ScPt2Al (P63/mmc)

ScPt2Al was built from ScPt2Sn (P63/mmc) by replacing Sn by Al.

Structure relaxed by r2SCAN in our DFT code. Relaxed separately: PBEsol (our DFT code).

Computing times, on virtual CPUs of a shared AMD EPYC server
Method | k-points | One run
r2SCAN (our DFT code) | 9×9×4 | 29 s on 1 CPU
PBEsol (our DFT code) | 9×9×4 | 21 s on 1 CPU
r2SCAN+D3(BJ)-ATM (our DFT code) | 9×9×4 | 22 s on 1 CPU
TM (VASP) | 9×9×4 | not given
HSE06 (our DFT code) | 7×7×3 | 63 s on 2 CPUs
One run is the wall time to compute the 8-atom cell from scratch, at fixed geometry with those k-points, plus any analysis of its bands, orbitals and charges, which differs between methods.

The resistivity is only the part that phonons cause in a perfect, ordered crystal, by the Boltzmann equation with harmonic phonons and no thermal expansion. In tests, half of 74 compounds measured 1.1 to 2 times r2SCAN's value, or 1.2 to 2.1 times PBEsol's, in part from their defects. A quarter measured more, carbides often several times as much, and a few about a third less than was computed. Spin-orbit coupling is left out, and can matter with Pt: in tests with Ta, W, Re, Ir and Pt, leaving it out put the resistivity 4 to 36% low. The mean over directions is the inverse of the mean conductivity, and is near a polycrystal's value.

data_ScPt2Al
_symmetry_space_group_name_H-M 'P63/mmc'
_symmetry_Int_Tables_number 194
_cell_length_a 4.232
_cell_length_b 4.232
_cell_length_c 8.75
_cell_angle_alpha 90
_cell_angle_beta 90
_cell_angle_gamma 120
loop_
_atom_site_label
_atom_site_fract_x
_atom_site_fract_y
_atom_site_fract_z
Sc1 0.3333 0.6667 0.25
Al1 0 0 0
Pt1 0.6667 0.3333 0.0896

Formation energy (eV/atom): r2SCAN gives −1.258, PBEsol gives −1.157
Volume per atom (Å³): r2SCAN gives 16.96, PBEsol gives 16.71
Resistivity from phonons at 300 K (mean over directions), in μΩ cm: r2SCAN gives 25.6, PBEsol gives 24.3
Bulk modulus (GPa): PBEsol gives 165

It has no band gap in r2SCAN, and the states at the Fermi level are mainly Sc d and Al p. It has none in HSE06 either.

At 0 K, r2SCAN finds no imaginary vibration in a supercell of 256 atoms.